Relaxed structures: CaMnSi

One point defect at a time was put into CaMnSi: Mn-on-Si antisite; Si-on-Mn antisite. The perfect cell has 24 atoms. Its lattice was held, and the atoms relaxed.

CaMnSi (P4/nmm), spin-polarized, relaxed in PBEsol (Quantum ESPRESSO):
{"group": "P4/nmm", "origin": 2, "cell": {"a": 3.892, "c": 7.575}, "sites": [["Ca", "2c", 0.25, 0.25, 0.6739], ["Mn", "2a", 0.25, 0.75, 0], ["Si", "2c", 0.25, 0.25, 0.1773]]}

A neutral Mn-on-Si antisite in CaMnSi (P4/nmm), 24-atom cell, spin-polarized, relaxed in PBEsol (Quantum ESPRESSO) (doubtful):
{"group": "I4mm", "cell": {"a": 7.785, "c": 15.15}, "sites": [["Ca", "2a", 0, 0, 0.4119], ["Ca", "2a", 0, 0, 0.91], ["Ca", "4b", 0, 0.5, 0.414], ["Ca", "8c", 0.2498, 0.2498, 0.5858], ["Mn", "2a", 0, 0, 0.6759], ["Mn", "8d", 0, 0.2482, 0.7485], ["Mn", "8d", 0, 0.2529, 0.2498], ["Si", "2a", 0, 0, 0.1632], ["Si", "4b", 0, 0.5, 0.1596], ["Si", "8c", 0.2495, 0.2495, 0.3389]]}

A neutral Si-on-Mn antisite in CaMnSi (P4/nmm), 24-atom cell, spin-polarized, relaxed in PBEsol (Quantum ESPRESSO):
{"group": "I-4m2", "cell": {"a": 7.785, "c": 15.15}, "sites": [["Ca", "8i", 0, 0.2407, 0.3362], ["Ca", "8i", 0, 0.2542, 0.8366], ["Mn", "2b", 0, 0, 0.5], ["Mn", "4f", 0, 0.5, 0.006], ["Mn", "8g", 0.2385, 0.2385, 0], ["Si", "2a", 0, 0, 0], ["Si", "8i", 0, 0.2556, 0.5828], ["Si", "8i", 0, 0.2599, 0.0998]]}
